SnBi2Se2Te2 (R3m)

This crystal was modelled from SnSb2Se2Te2 (R3m; itself made from GeSb2Te4 by substitution) by replacing Sb by Bi.

Method
rev-vdW-DF2: plane-wave DFT (Quantum ESPRESSO), gave the structure

Computing times, on virtual CPUs of a shared server
Method | k-points | One run
rev-vdW-DF2 (Quantum ESPRESSO) | 10×10×10 | 6.9 min on 16 CPUs
One run is the wall time to compute the 7-atom cell from scratch, at fixed geometry with those k-points, plus any analysis of its bands, orbitals and charges, which differs between methods.

Structure
The crystal is trigonal (R3m). Its primitive cell in extended XYZ format, in Å:
7
Lattice="-3.7335 0 2.1555 3.7335 0 2.1555 1.2445 13.5667 -2.1555" pbc="T T T"
Se 1.244 8.189 2.156
Se 0 11.745 0
Sn 2.489 9.589 0
Bi -1.244 3.964 2.156
Bi 1.244 13.32 2.156
Te 0 5.721 0
Te 1.244 1.739 2.156

Sn has 6 Se at 2.86 to 3.29 Å.

Properties
Property | rev-vdW-DF2
Volume per atom (Å³) | 31.19

Stability
At 0 K, local-orbital LDA in the program CP2K finds no imaginary vibration at the zone centre.